Crystal record: NaScAsPO7 (P1)

This crystal was derived from NaScAs2O7 (C2) by replacing 50% of the As by P in an ordered pattern.

Method
We optimised the atoms and lattice with plane-wave HSE06 in VASP. For comparison we relaxed it with r2SCAN (VASP) and the machine-learned potential MACE-MPA-0.

Computing times, on virtual CPUs of a shared Intel Xeon server
Method | k-points | One run
HSE06 (VASP) | 3×3×4 | not given
r2SCAN (VASP) | 5×5×6 | not given
MS2 (GPAW) | 5×5×6 | 8.1 min on 8 CPUs
r2SCANh (VASP) | 3×3×3 | not given
HSE06+BSE (VASP) | 5×5×6 | not given
MACE-MPA-0 | n/a | under 1 s on 1 CPU
One run is the wall time to compute the 11-atom cell from scratch, at fixed geometry with those k-points, plus any analysis of its bands, orbitals and charges, which differs between methods. Semilocal runs correct the energies, forces and stresses of HSE06 (VASP) for a coarse k-mesh, and a single run's time leaves them out. The time of a method with +BSE in its name includes its semilocal bands and screening, but not the run whose gap it borrows.

The formation energy's elemental references include orthorhombic P. The HSE06 k-mesh is coarse, which can put its gap about 0.05 eV off.

Properties
Property | Method and value
Band gap (eV) | HSE06 gives 6.29, r2SCAN gives 4.93
Formation energy (eV/atom) | HSE06 gives −2.434, r2SCAN gives −2.518, MACE-MPA-0 gives −2.436
Volume per atom (Å³) | HSE06 gives 12.49, r2SCAN gives 12.42, MACE-MPA-0 gives 12.88
Bulk modulus (GPa) | MACE-MPA-0 gives 97
Harmonic-mean electron mass (m_e) | HSE06 gives 0.666, r2SCAN gives 0.758

In HSE06 the gap is indirect; the conduction edge is mainly O p, O s and As s. Excitons were added by the Bethe-Salpeter equation (HSE06+BSE, in VASP), on PBEsol bands moved rigidly to the gap of HSE06. In tests, such excitons' binding energies lay up to 35% above those of published calculations. The ions are held still. In a polar crystal their screening weakens the real binding, at times severalfold if it is well under 1 eV. The equation's k-mesh and limited bands can put its refractive index 5% off, or 10% near the absorption edge. HSE06's gap is often 1 to 3 eV too narrow in a wide-gap crystal, and about 1 eV in a thin film, which puts the excitons too low by as much, and an index up to 15% too high. In HSE06+BSE, the lowest direct exciton's binding energy is 1.48 eV, the lowest bright exciton's energy is 5.04 eV and the mean refractive index at 589 nm is 1.82. The binding energy counts from the smallest direct gap, and that exciton is dark or weak.

Stability
At 0 K, MACE-MPA-0 finds no imaginary vibration in a supercell of 22 atoms.

Structure
The crystal is triclinic (P1). Its primitive cell in extended XYZ format, in Å:
11
Lattice="-5.5644 -0.0126 0.0528 1.2507 -5.3395 -0.0493 0.5756 0.8021 4.6211" pbc="T T T"
O 0.044 -3.887 2.371
O -4.589 -1.604 1.282
O -3.156 0.141 3.227
O -2.214 -3.562 1.275
O -0.635 -1.389 3.484
O -3.69 -2.563 3.748
O -2.11 -0.323 0.978
Na 0.463 0.637 4.427
Sc -2.927 -2.043 0.045
P -1.322 -4.602 1.912
As 0.564 -2.242 2.703